Relaxed structures: HfPtSSe3

In HfPtSSe3, every Hf atom was replaced by Zr or Sn. Each began in the structure of HfPtSSe3, and the atoms and the lattice relaxed within its symmetry.

HfPtSSe3 (Cm), relaxed in HSE06+D3 (VASP):
{"group": "Cm", "cell": {"a": 12.39, "b": 3.67, "c": 6.072, "beta": 100.09}, "sites": [["Hf", "2a", 0.0083, 0, 0.9622], ["Pt", "2a", 0.4978, 0, 0.5209], ["S", "2a", 0.1292, 0.5, 0.8781], ["Se", "2a", 0.111, 0, 0.401], ["Se", "2a", 0.3673, 0.5, 0.6004], ["Se", "2a", 0.3863, 0, 0.1373]]}

HfPtSSe3 (Cm), relaxed in rev-vdW-DF2 (VASP):
{"group": "Cm", "cell": {"a": 12.197, "b": 3.695, "c": 6.066, "beta": 100.38}, "sites": [["Hf", "2a", 0.0089, 0, 0.957], ["Pt", "2a", 0.4976, 0, 0.5256], ["S", "2a", 0.135, 0.5, 0.8851], ["Se", "2a", 0.1147, 0, 0.4016], ["Se", "2a", 0.3603, 0.5, 0.5977], ["Se", "2a", 0.3835, 0, 0.133]]}

HfPtSSe3 (Cm), relaxed in r2SCAN+D3(BJ) (VASP):
{"group": "Cm", "cell": {"a": 12.228, "b": 3.684, "c": 6.09, "beta": 100.12}, "sites": [["Hf", "2a", 0.0084, 0, 0.9624], ["Pt", "2a", 0.4978, 0, 0.5212], ["S", "2a", 0.1311, 0.5, 0.8795], ["Se", "2a", 0.1136, 0, 0.4002], ["Se", "2a", 0.3648, 0.5, 0.6011], ["Se", "2a", 0.3842, 0, 0.1357]]}

HfPtSSe3 (Cm), relaxed in LDA (SIESTA):
{"group": "Cm", "cell": {"a": 11.738, "b": 3.642, "c": 5.927, "beta": 100.43}, "sites": [["Hf", "2a", 0.0092, 0, 0.9538], ["Pt", "2a", 0.4978, 0, 0.5301], ["S", "2a", 0.1402, 0.5, 0.8888], ["Se", "2a", 0.1193, 0, 0.4018], ["Se", "2a", 0.3534, 0.5, 0.5952], ["Se", "2a", 0.3801, 0, 0.1304]]}

ZrPtSSe3 (Cm), relaxed in HSE06+D3 (VASP):
{"group": "Cm", "cell": {"a": 12.368, "b": 3.692, "c": 6.075, "beta": 100.23}, "sites": [["Pt", "2a", 0.4975, 0, 0.5234], ["S", "2a", 0.1315, 0.5, 0.8782], ["Se", "2a", 0.1107, 0, 0.405], ["Se", "2a", 0.3657, 0.5, 0.5962], ["Se", "2a", 0.3859, 0, 0.1386], ["Zr", "2a", 0.0087, 0, 0.9586]]}

ZrPtSSe3 (Cm), relaxed in rev-vdW-DF2 (VASP):
{"group": "Cm", "cell": {"a": 12.17, "b": 3.717, "c": 6.074, "beta": 100.56}, "sites": [["Pt", "2a", 0.4975, 0, 0.5281], ["S", "2a", 0.1371, 0.5, 0.885], ["Se", "2a", 0.1146, 0, 0.4056], ["Se", "2a", 0.3588, 0.5, 0.5931], ["Se", "2a", 0.383, 0, 0.1344], ["Zr", "2a", 0.0091, 0, 0.9537]]}

ZrPtSSe3 (Cm), relaxed in LDA (SIESTA):
{"group": "Cm", "cell": {"a": 11.715, "b": 3.67, "c": 5.953, "beta": 100.54}, "sites": [["Pt", "2a", 0.4977, 0, 0.5314], ["S", "2a", 0.1418, 0.5, 0.8867], ["Se", "2a", 0.1196, 0, 0.4064], ["Se", "2a", 0.3524, 0.5, 0.5906], ["Se", "2a", 0.3791, 0, 0.1326], ["Zr", "2a", 0.0094, 0, 0.9523]]}

SnPtSSe3 (Cm), relaxed in HSE06+D3 (VASP):
{"group": "Cm", "cell": {"a": 11.861, "b": 3.719, "c": 6.402, "beta": 101.08}, "sites": [["Pt", "2a", 0.4989, 0, 0.497], ["S", "2a", 0.3823, 0, 0.1476], ["Se", "2a", 0.1185, 0, 0.3956], ["Se", "2a", 0.1249, 0.5, 0.8563], ["Se", "2a", 0.3791, 0.5, 0.6019], ["Sn", "2a", 0.4963, 0.5, 0.0017]]}

SnPtSSe3 (Cm), relaxed in rev-vdW-DF2 (VASP):
{"group": "Cm", "cell": {"a": 11.562, "b": 3.775, "c": 6.488, "beta": 101.54}, "sites": [["Pt", "2a", 0.4989, 0, 0.4968], ["S", "2a", 0.3764, 0, 0.1477], ["Se", "2a", 0.1237, 0, 0.3984], ["Se", "2a", 0.131, 0.5, 0.857], ["Se", "2a", 0.3738, 0.5, 0.5985], ["Sn", "2a", 0.4961, 0.5, 0.0016]]}

SnPtSSe3 (Cm), relaxed in LDA (SIESTA):
{"group": "Cm", "cell": {"a": 11.103, "b": 3.741, "c": 6.422, "beta": 102.23}, "sites": [["Pt", "2a", 0.4988, 0, 0.4955], ["S", "2a", 0.3717, 0, 0.1476], ["Se", "2a", 0.1289, 0, 0.401], ["Se", "2a", 0.136, 0.5, 0.8601], ["Se", "2a", 0.3689, 0.5, 0.5945], ["Sn", "2a", 0.4957, 0.5, 0.0012]]}
